Relaxed structures: PbCd2ZnSe4

In PbCd2ZnSe4, every Pb atom was replaced by Mg or Sn. Each began in the structure of PbCd2ZnSe4, and the atoms and the lattice relaxed within its symmetry.

PbCd2ZnSe4 (P1), relaxed in HSE06 (VASP):
16
Lattice="-7.3853 -3.8622 2.5886 7.4296 -3.5897 -2.5082 -0.5874 -0.0978 8.374" pbc="T T T"
Se 4.632 -2.675 -0.102
Se 1.014 -5.006 0.011
Zn 3.473 -4.947 0.191
Se 1.062 -1.207 1.446
Cd -0.028 -6.343 2.14
Pb -0.589 -2.438 3.538
Se 4.53 -2.53 4.127
Se 0.512 -4.976 4.376
Cd -3.699 -5.108 4.527
Cd 3.171 -4.884 4.469
Se -3.296 -2.495 4.803
Se 0.693 -1.041 5.685
Zn -0.29 -6.328 6.363
Pb -0.808 -2.599 7.669
Cd -4.069 -5.125 8.763
Se -3.442 -2.586 9.176

PbCd2ZnSe4 (P1), relaxed in PBEsol (VASP):
16
Lattice="-7.2397 -3.7848 2.5629 7.333 -3.5965 -2.4586 -0.5842 -0.1215 8.2289" pbc="T T T"
Se 4.572 -2.673 -0.067
Se 1.036 -4.959 0.071
Zn 3.455 -4.902 0.257
Se 1.058 -1.193 1.3
Cd 0.02 -6.33 2.163
Pb -0.575 -2.479 3.33
Se 4.476 -2.526 4.088
Se 0.519 -4.942 4.37
Cd -3.616 -5.019 4.501
Cd 3.139 -4.839 4.467
Se -3.176 -2.434 4.786
Se 0.674 -1.047 5.503
Zn -0.245 -6.324 6.318
Pb -0.835 -2.673 7.382
Cd -3.999 -5.067 8.671
Se -3.338 -2.553 9.076

PbCd2ZnSe4 (P1), relaxed in r2SCAN (VASP):
16
Lattice="-7.3448 -3.8462 2.5709 7.3987 -3.5909 -2.4869 -0.5769 -0.1013 8.3319" pbc="T T T"
Se 4.62 -2.688 -0.08
Se 1.025 -4.997 0.018
Zn 3.461 -4.931 0.22
Se 1.069 -1.208 1.384
Cd -0.003 -6.347 2.145
Pb -0.593 -2.444 3.465
Se 4.538 -2.526 4.127
Se 0.509 -4.96 4.378
Cd -3.669 -5.088 4.517
Cd 3.161 -4.857 4.485
Se -3.281 -2.475 4.798
Se 0.697 -1.03 5.618
Zn -0.266 -6.33 6.348
Pb -0.817 -2.625 7.568
Cd -4.044 -5.117 8.739
Se -3.415 -2.581 9.155

MgCd2ZnSe4 (P1), relaxed in HSE06 (VASP):
16
Lattice="-6.8665 -3.7296 2.1176 6.9484 -3.5886 -2.1151 -0.0242 0.0025 8.4766" pbc="T T T"
Se 0.984 -4.878 -0.1
Zn 3.479 -4.865 -0.028
Se 4.305 -2.537 -0.024
Cd 0.099 -6.123 2.095
Se 0.861 -1.316 2.133
Se -2.619 -2.389 4.137
Cd -3.361 -4.929 4.221
Se 0.825 -4.857 4.339
Cd 3.489 -4.818 4.27
Mg -0.044 -2.42 4.255
Se 4.471 -2.352 4.271
Zn 0.088 -6.077 6.377
Se 0.737 -1.135 6.353
Cd -3.475 -4.894 8.493
Mg 0.029 -2.449 8.463
Se -2.554 -2.419 8.582

MgCd2ZnSe4 (P1), relaxed in PBEsol (VASP):
16
Lattice="-6.8138 -3.6959 2.1007 6.9003 -3.5659 -2.0984 -0.0237 0.0027 8.4102" pbc="T T T"
Se 0.983 -4.853 -0.105
Zn 3.446 -4.83 -0.029
Se 4.277 -2.529 -0.027
Cd 0.104 -6.081 2.076
Se 0.874 -1.301 2.118
Se -2.617 -2.358 4.1
Cd -3.315 -4.887 4.187
Cd 3.458 -4.782 4.24
Mg -0.048 -2.401 4.223
Se 4.449 -2.338 4.241
Se 0.817 -4.832 4.308
Zn 0.093 -6.032 6.328
Se 0.739 -1.11 6.302
Cd -3.446 -4.851 8.426
Mg 0.034 -2.431 8.395
Se -2.543 -2.391 8.521

MgCd2ZnSe4 (P1), relaxed in r2SCAN (VASP):
16
Lattice="-6.8542 -3.7192 2.1135 6.9358 -3.5779 -2.1105 -0.0253 0.0018 8.4554" pbc="T T T"
Se 0.989 -4.865 -0.108
Zn 3.469 -4.849 -0.038
Se 4.302 -2.54 -0.029
Cd 0.108 -6.109 2.089
Se 0.867 -1.322 2.13
Se -2.622 -2.371 4.116
Cd -3.344 -4.914 4.209
Mg -0.051 -2.411 4.247
Se 0.814 -4.845 4.34
Cd 3.474 -4.803 4.259
Se 4.473 -2.343 4.264
Se 0.727 -1.126 6.339
Zn 0.085 -6.063 6.368
Mg 0.028 -2.444 8.443
Cd -3.478 -4.878 8.474
Se -2.549 -2.409 8.566

SnCd2ZnSe4 (P1), relaxed in PBEsol (VASP):
16
Lattice="-7.4221 -3.8705 2.5625 7.2748 -3.3236 -2.628 -0.6833 0.055 8.2488" pbc="T T T"
Se 0.815 -4.678 -0.207
Se 4.595 -2.614 -0.117
Zn 3.231 -4.748 0.077
Se 1.029 -1.182 1.38
Cd -0.148 -6.022 1.918
Sn -0.8 -2.037 3.408
Se 4.441 -2.413 4.043
Se 0.217 -4.577 4.109
Cd 2.844 -4.621 4.303
Cd -3.772 -5.028 4.414
Se -3.382 -2.478 4.809
Se 0.654 -0.899 5.538
Zn -0.501 -5.95 6.085
Sn -1.032 -2.132 7.467
Cd -4.16 -4.964 8.583
Se -3.547 -2.485 9.127

SnCd2ZnSe4 (P1), relaxed in r2SCAN (VASP):
16
Lattice="-7.4454 -3.8463 2.5808 7.3891 -3.433 -2.5784 -0.6275 -0.0158 8.369" pbc="T T T"
Se 0.934 -4.817 -0.111
Se 4.638 -2.614 -0.149
Zn 3.389 -4.81 0.118
Se 1.043 -1.242 1.465
Cd -0.1 -6.15 2.03
Sn -0.692 -2.217 3.601
Se 4.524 -2.427 4.072
Se 0.371 -4.729 4.267
Cd -3.751 -5.033 4.44
Cd 3.049 -4.714 4.411
Se -3.391 -2.456 4.807
Se 0.674 -0.983 5.697
Zn -0.41 -6.085 6.256
Sn -0.893 -2.367 7.712
Cd -4.125 -5.007 8.676
Se -3.522 -2.509 9.196
